Relaxed structures: MnGa

Films of MnGa with (110) faces were cut to different thicknesses. Each has the bulk's composition, and bare surfaces. Indices refer to the conventional cell of the ordered crystal (P4/mmm). On the cubic axes of the simpler crystal in which Mn and Ga aren't told apart, (110) is of the type {100}. The in-plane lattice was held at the bulk's, and all atoms relaxed.

The (110) surface of MnGa (P4/mmm), 3.8 Å film, spin-polarized, relaxed in PBEsol (GPAW):
4
Lattice="3.5789 0 0 0 3.8 0 0 0 14.8896" pbc="T T F"
Ga 0 1.9 6.395
Mn 1.789 0 6.47
Mn 1.789 1.9 8.419
Ga 0 0 8.494

The (110) surface of MnGa (P4/mmm), 7.6 Å film, spin-polarized, relaxed in PBEsol (GPAW):
8
Lattice="3.5789 0 0 0 3.8 0 0 0 18.6688" pbc="T T F"
Ga 0 1.9 6.345
Mn 1.789 0 6.549
Ga 0 0 8.363
Mn 1.789 1.9 8.404
Mn 1.789 0 10.265
Ga 0 1.9 10.306
Mn 1.789 1.9 12.12
Ga 0 0 12.324

The (110) surface of MnGa (P4/mmm), 11.3 Å film, spin-polarized, relaxed in PBEsol (GPAW):
12
Lattice="3.5789 0 0 0 3.8 0 0 0 22.4481" pbc="T T F"
Ga 0 1.9 6.311
Mn 1.789 0 6.513
Ga 0 0 8.335
Mn 1.789 1.9 8.391
Mn 1.789 0 10.282
Ga 0 1.9 10.265
Ga 0 0 12.183
Mn 1.789 1.9 12.166
Mn 1.789 0 14.057
Ga 0 1.9 14.113
Mn 1.789 1.9 15.935
Ga 0 0 16.137

The (110) surface of MnGa (P4/mmm), 15.1 Å film, spin-polarized, relaxed in PBEsol (GPAW):
16
Lattice="3.5789 0 0 0 3.8 0 0 0 26.2273" pbc="T T F"
Ga 0 1.9 6.3
Mn 1.789 0 6.499
Ga 0 0 8.321
Mn 1.789 1.9 8.385
Mn 1.789 0 10.269
Ga 0 1.9 10.253
Ga 0 0 12.165
Mn 1.789 1.9 12.158
Mn 1.789 0 14.07
Ga 0 1.9 14.062
Ga 0 0 15.974
Mn 1.789 1.9 15.958
Mn 1.789 0 17.842
Ga 0 1.9 17.907
Mn 1.789 1.9 19.728
Ga 0 0 19.927
